Relaxed structures: NbRuRhAl

Films of NbRuRhAl with (110) faces were cut to different thicknesses. Each has the bulk's composition, and bare surfaces. The in-plane lattice was held at the bulk's, and all atoms relaxed.

NbRuRhAl (P4mm), relaxed in r2SCAN:
{"group": "P4mm", "cell": {"a": 3.007, "c": 6.433}, "sites": [["Al", "1a", 0, 0, 0.998], ["Nb", "1a", 0, 0, 0.5114], ["Rh", "1b", 0.5, 0.5, 0.2268], ["Ru", "1b", 0.5, 0.5, 0.7638]]}

NbRuRhAl (P4mm), relaxed in PBEsol:
{"group": "P4mm", "cell": {"a": 2.992, "c": 6.409}, "sites": [["Al", "1a", 0, 0, 0.998], ["Nb", "1a", 0, 0, 0.511], ["Rh", "1b", 0.5, 0.5, 0.2276], ["Ru", "1b", 0.5, 0.5, 0.7634]]}

The (110) surface of NbRuRhAl (P4mm), 4.2 Å film, relaxed in r2SCAN:
8
Lattice="6.4333 0 0 0 4.2524 0 0 0 15.1135" pbc="T T F"
Nb 3.125 2.126 6.423
Al 6.429 2.126 6.464
Ru 1.685 0 6.61
Rh 4.844 0 6.63
Ru 1.685 2.126 8.503
Rh 4.844 2.126 8.484
Al 6.429 0 8.65
Nb 3.125 0 8.69

The (110) surface of NbRuRhAl (P4mm), 4.2 Å film, relaxed in PBEsol:
8
Lattice="6.4092 0 0 0 4.2312 0 0 0 15.1135" pbc="T T F"
Nb 3.116 2.116 6.431
Al 6.405 2.116 6.438
Ru 1.674 0 6.619
Rh 4.828 0 6.64
Ru 1.674 2.116 8.494
Rh 4.828 2.116 8.473
Nb 3.116 0 8.683
Al 6.405 0 8.676

The (110) surface of NbRuRhAl (P4mm), 6.3 Å film, relaxed in r2SCAN:
12
Lattice="6.4333 0 0 0 4.2524 0 0 0 17.2271" pbc="T T F"
Nb 3.059 2.126 6.304
Al 6.416 2.126 6.394
Ru 1.628 0 6.609
Rh 4.901 0 6.612
Al 0.013 0 8.614
Nb 3.225 0 8.614
Ru 1.71 2.126 8.614
Rh 4.861 2.126 8.614
Ru 1.628 0 10.618
Rh 4.901 0 10.615
Al 6.416 2.126 10.833
Nb 3.059 2.126 10.923

The (110) surface of NbRuRhAl (P4mm), 6.3 Å film, relaxed in PBEsol:
12
Lattice="6.4092 0 0 0 4.2312 0 0 0 17.2271" pbc="T T F"
Nb 3.051 2.116 6.336
Al 6.391 2.116 6.38
Ru 1.621 0 6.618
Rh 4.882 0 6.622
Al 0.013 0 8.614
Nb 3.214 0 8.614
Ru 1.687 2.116 8.614
Rh 4.854 2.116 8.614
Ru 1.621 0 10.609
Rh 4.882 0 10.605
Al 6.391 2.116 10.847
Nb 3.051 2.116 10.891

The (110) surface of NbRuRhAl (P4mm), 8.5 Å film, relaxed in r2SCAN:
16
Lattice="6.4333 0 0 0 4.2524 0 0 0 19.3406" pbc="T T F"
Nb 2.992 2.126 6.277
Al 6.404 2.126 6.353
Ru 1.587 0 6.585
Rh 4.954 0 6.617
Nb 3.214 0 8.506
Al 0.024 0 8.633
Ru 1.656 2.126 8.593
Rh 4.902 2.126 8.597
Ru 1.656 0 10.748
Rh 4.902 0 10.743
Al 0.024 2.126 10.708
Nb 3.214 2.126 10.835
Rh 4.954 2.126 12.724
Ru 1.587 2.126 12.756
Al 6.404 0 12.987
Nb 2.992 0 13.064

The (110) surface of NbRuRhAl (P4mm), 8.5 Å film, relaxed in PBEsol:
16
Lattice="6.4092 0 0 0 4.2312 0 0 0 19.3406" pbc="T T F"
Nb 3.001 2.116 6.335
Al 6.38 2.116 6.342
Ru 1.573 0 6.605
Rh 4.941 0 6.636
Nb 3.195 0 8.528
Al 0.02 0 8.641
Ru 1.633 2.116 8.6
Rh 4.892 2.116 8.598
Ru 1.633 0 10.74
Rh 4.892 0 10.743
Al 0.02 2.116 10.7
Nb 3.195 2.116 10.813
Ru 1.573 2.116 12.736
Rh 4.941 2.116 12.705
Nb 3.001 0 13.005
Al 6.38 0 12.999
